Relaxed structures: Pd3Ni3Mn2N2

A uniaxial stress strained Pd3Ni3Mn2N2 along [001]. Positive strain is tensile. The atoms and the rest of the lattice relaxed, so that the only stress is the imposed one.

Pd3Ni3Mn2N2 (P4mm), -1.6% uniaxial strain along [001], spin-polarized, relaxed in PBE (Quantum ESPRESSO):
{"group": "P4mm", "cell": {"a": 4.026, "c": 7.784}, "sites": [["Mn", "1a", 0, 0, 0.5208], ["Mn", "1a", 0, 0, 0.9815], ["N", "1b", 0.5, 0.5, 0.2359], ["N", "1b", 0.5, 0.5, 0.7635], ["Ni", "1b", 0.5, 0.5, 0.9959], ["Ni", "2c", 0, 0.5, 0.7627], ["Pd", "1b", 0.5, 0.5, 0.5045], ["Pd", "2c", 0, 0.5, 0.2362]]}

Pd3Ni3Mn2N2 (P4mm), -0.8% uniaxial strain along [001], spin-polarized, relaxed in PBE (Quantum ESPRESSO):
{"group": "P4mm", "cell": {"a": 4.015, "c": 7.847}, "sites": [["Mn", "1a", 0, 0, 0.5208], ["Mn", "1a", 0, 0, 0.9816], ["N", "1b", 0.5, 0.5, 0.2351], ["N", "1b", 0.5, 0.5, 0.7635], ["Ni", "1b", 0.5, 0.5, 0.9955], ["Ni", "2c", 0, 0.5, 0.7628], ["Pd", "1b", 0.5, 0.5, 0.5046], ["Pd", "2c", 0, 0.5, 0.2367]]}

Pd3Ni3Mn2N2 (P4mm), +0.8% uniaxial strain along [001], spin-polarized, relaxed in PBE (Quantum ESPRESSO):
{"group": "P4mm", "cell": {"a": 3.995, "c": 7.974}, "sites": [["Mn", "1a", 0, 0, 0.5206], ["Mn", "1a", 0, 0, 0.9822], ["N", "1b", 0.5, 0.5, 0.2319], ["N", "1b", 0.5, 0.5, 0.7633], ["Ni", "1b", 0.5, 0.5, 0.9945], ["Ni", "2c", 0, 0.5, 0.7626], ["Pd", "1b", 0.5, 0.5, 0.5051], ["Pd", "2c", 0, 0.5, 0.2386]]}

Pd3Ni3Mn2N2 (P4mm), +1.6% uniaxial strain along [001], spin-polarized, relaxed in PBE (Quantum ESPRESSO):
{"group": "P4mm", "cell": {"a": 3.966, "c": 8.037}, "sites": [["Mn", "1a", 0, 0, 0.5225], ["Mn", "1a", 0, 0, 0.9844], ["N", "1b", 0.5, 0.5, 0.211], ["N", "1b", 0.5, 0.5, 0.7591], ["Ni", "1b", 0.5, 0.5, 0.986], ["Ni", "2c", 0, 0.5, 0.7618], ["Pd", "1b", 0.5, 0.5, 0.5068], ["Pd", "2c", 0, 0.5, 0.2534]]}

Pd3Ni3Mn2N2 (P4mm), +1.6% uniaxial strain along [001], other dimensions held, spin-polarized, relaxed in PBE (Quantum ESPRESSO):
{"group": "P4mm", "cell": {"a": 4.006, "c": 8.037}, "sites": [["Mn", "1a", 0, 0, 0.5203], ["Mn", "1a", 0, 0, 0.9828], ["N", "1b", 0.5, 0.5, 0.2271], ["N", "1b", 0.5, 0.5, 0.7625], ["Ni", "1b", 0.5, 0.5, 0.993], ["Ni", "2c", 0, 0.5, 0.7629], ["Pd", "1b", 0.5, 0.5, 0.5056], ["Pd", "2c", 0, 0.5, 0.2415]]}
